Relaxed structures: TiPt3SSe7

A uniaxial stress strained TiPt3SSe7 along [010]. Positive strain is tensile. Indices refer to the conventional cell of the ordered crystal (Pm). The atoms and the rest of the lattice relaxed, so that the only stress is the imposed one.

TiPt3SSe7 (Pm), +0.8% uniaxial strain along [010], relaxed in r2SCAN+D3(BJ) (VASP):
{"group": "Pm", "cell": {"a": 6.234, "b": 3.681, "c": 11.201, "beta": 90.7}, "sites": [["Pt", "1a", 0.001, 0, 0.9956], ["Pt", "1a", 0.0197, 0, 0.5073], ["Pt", "1b", 0.5014, 0.5, 0.9986], ["S", "1b", 0.1651, 0.5, 0.6311], ["Se", "1a", 0.3372, 0, 0.8776], ["Se", "1a", 0.3393, 0, 0.361], ["Se", "1a", 0.6712, 0, 0.1182], ["Se", "1a", 0.672, 0, 0.6227], ["Se", "1b", 0.1645, 0.5, 0.1165], ["Se", "1b", 0.8322, 0.5, 0.8765], ["Se", "1b", 0.8416, 0.5, 0.3919], ["Ti", "1b", 0.4549, 0.5, 0.5029]]}

TiPt3SSe7 (Pm), +0.8% uniaxial strain along [010], relaxed in PBE+D3(BJ) (VASP) (doubtful: it relaxed to a cell whose proportions differ from the given one's by over 8%):
{"group": "Pm", "cell": {"a": 6.272, "b": 3.698, "c": 10.399, "beta": 90.4}, "sites": [["Pt", "1a", 0.0004, 0, 0.9935], ["Pt", "1a", 0.0254, 0, 0.5089], ["Pt", "1b", 0.5011, 0.5, 0.0003], ["S", "1b", 0.1671, 0.5, 0.6428], ["Se", "1a", 0.3407, 0, 0.8689], ["Se", "1a", 0.3453, 0, 0.348], ["Se", "1a", 0.6679, 0, 0.6296], ["Se", "1a", 0.6724, 0, 0.1284], ["Se", "1b", 0.1598, 0.5, 0.1239], ["Se", "1b", 0.83, 0.5, 0.8672], ["Se", "1b", 0.8395, 0.5, 0.3867], ["Ti", "1b", 0.4503, 0.5, 0.5018]]}

TiPt3SSe7 (Pm), +1.6% uniaxial strain along [010], relaxed in r2SCAN+D3(BJ) (VASP):
{"group": "Pm", "cell": {"a": 6.221, "b": 3.711, "c": 11.146, "beta": 91.02}, "sites": [["Pt", "1a", 0.0008, 0, 0.9957], ["Pt", "1a", 0.0199, 0, 0.5072], ["Pt", "1b", 0.5012, 0.5, 0.9987], ["S", "1b", 0.1657, 0.5, 0.6312], ["Se", "1a", 0.3369, 0, 0.8777], ["Se", "1a", 0.339, 0, 0.3607], ["Se", "1a", 0.6711, 0, 0.1184], ["Se", "1a", 0.6726, 0, 0.623], ["Se", "1b", 0.1642, 0.5, 0.1165], ["Se", "1b", 0.8319, 0.5, 0.8765], ["Se", "1b", 0.8416, 0.5, 0.3918], ["Ti", "1b", 0.4552, 0.5, 0.5027]]}

TiPt3SSe7 (Pm), +1.6% uniaxial strain along [010], relaxed in PBE+D3(BJ) (VASP) (doubtful: it relaxed to a cell whose proportions differ from the given one's by over 8%):
{"group": "Pm", "cell": {"a": 6.256, "b": 3.727, "c": 10.369, "beta": 90.71}, "sites": [["Pt", "1a", 0.0003, 0, 0.9934], ["Pt", "1a", 0.0254, 0, 0.509], ["Pt", "1b", 0.5011, 0.5, 0.0001], ["S", "1b", 0.1675, 0.5, 0.6429], ["Se", "1a", 0.3407, 0, 0.8689], ["Se", "1a", 0.3448, 0, 0.3482], ["Se", "1a", 0.6684, 0, 0.6298], ["Se", "1a", 0.6723, 0, 0.1282], ["Se", "1b", 0.1596, 0.5, 0.1236], ["Se", "1b", 0.8301, 0.5, 0.8673], ["Se", "1b", 0.8394, 0.5, 0.3869], ["Ti", "1b", 0.4503, 0.5, 0.5018]]}

TiPt3SSe7 (Pm), +2.4% uniaxial strain along [010], relaxed in r2SCAN+D3(BJ) (VASP):
{"group": "Pm", "cell": {"a": 6.209, "b": 3.74, "c": 11.091, "beta": 91.35}, "sites": [["Pt", "1a", 0.0008, 0, 0.9955], ["Pt", "1a", 0.02, 0, 0.5074], ["Pt", "1b", 0.5012, 0.5, 0.9986], ["S", "1b", 0.1661, 0.5, 0.6314], ["Se", "1a", 0.3368, 0, 0.8775], ["Se", "1a", 0.3384, 0, 0.3605], ["Se", "1a", 0.6713, 0, 0.1184], ["Se", "1a", 0.6729, 0, 0.6235], ["Se", "1b", 0.1642, 0.5, 0.1165], ["Se", "1b", 0.8318, 0.5, 0.8763], ["Se", "1b", 0.8412, 0.5, 0.3918], ["Ti", "1b", 0.4552, 0.5, 0.5026]]}

TiPt3SSe7 (Pm), +2.4% uniaxial strain along [010], relaxed in PBE+D3(BJ) (VASP):
{"group": "Pm", "cell": {"a": 6.242, "b": 3.757, "c": 10.337, "beta": 91.0}, "sites": [["Pt", "1a", 0.0002, 0, 0.9934], ["Pt", "1a", 0.0255, 0, 0.5088], ["Pt", "1b", 0.5011, 0.5, 0.0003], ["S", "1b", 0.1678, 0.5, 0.6428], ["Se", "1a", 0.3407, 0, 0.8692], ["Se", "1a", 0.3443, 0, 0.3483], ["Se", "1a", 0.6688, 0, 0.6298], ["Se", "1a", 0.6723, 0, 0.1281], ["Se", "1b", 0.1594, 0.5, 0.1234], ["Se", "1b", 0.8302, 0.5, 0.8674], ["Se", "1b", 0.8394, 0.5, 0.3868], ["Ti", "1b", 0.4503, 0.5, 0.5016]]}

TiPt3SSe7 (Pm), +2.4% uniaxial strain along [010], other dimensions held, relaxed in r2SCAN+D3(BJ) (VASP):
{"group": "Pm", "cell": {"a": 6.246, "b": 3.74, "c": 11.251, "beta": 90.4}, "sites": [["Pt", "1a", 0.001, 0, 0.9963], ["Pt", "1a", 0.0188, 0, 0.5069], ["Pt", "1b", 0.5013, 0.5, 0.9989], ["S", "1b", 0.1629, 0.5, 0.6286], ["Se", "1a", 0.3392, 0, 0.8799], ["Se", "1a", 0.3409, 0, 0.3623], ["Se", "1a", 0.6683, 0, 0.1165], ["Se", "1a", 0.6703, 0, 0.6214], ["Se", "1b", 0.1623, 0.5, 0.1151], ["Se", "1b", 0.8349, 0.5, 0.8788], ["Se", "1b", 0.8443, 0.5, 0.3932], ["Ti", "1b", 0.4559, 0.5, 0.5022]]}

TiPt3SSe7 (Pm), +2.4% uniaxial strain along [010], other dimensions held, relaxed in PBE+D3(BJ) (VASP) (doubtful: it relaxed to a cell whose proportions differ from the given one's by over 8%):
{"group": "Pm", "cell": {"a": 6.287, "b": 3.757, "c": 10.431, "beta": 90.1}, "sites": [["Pt", "1a", 0.0005, 0, 0.9934], ["Pt", "1a", 0.0242, 0, 0.5094], ["Pt", "1b", 0.5011, 0.5, 0.9996], ["S", "1b", 0.1655, 0.5, 0.641], ["Se", "1a", 0.3428, 0, 0.8704], ["Se", "1a", 0.3456, 0, 0.3499], ["Se", "1a", 0.6665, 0, 0.6294], ["Se", "1a", 0.6697, 0, 0.1258], ["Se", "1b", 0.158, 0.5, 0.122], ["Se", "1b", 0.8328, 0.5, 0.8688], ["Se", "1b", 0.8419, 0.5, 0.3887], ["Ti", "1b", 0.4514, 0.5, 0.5016]]}
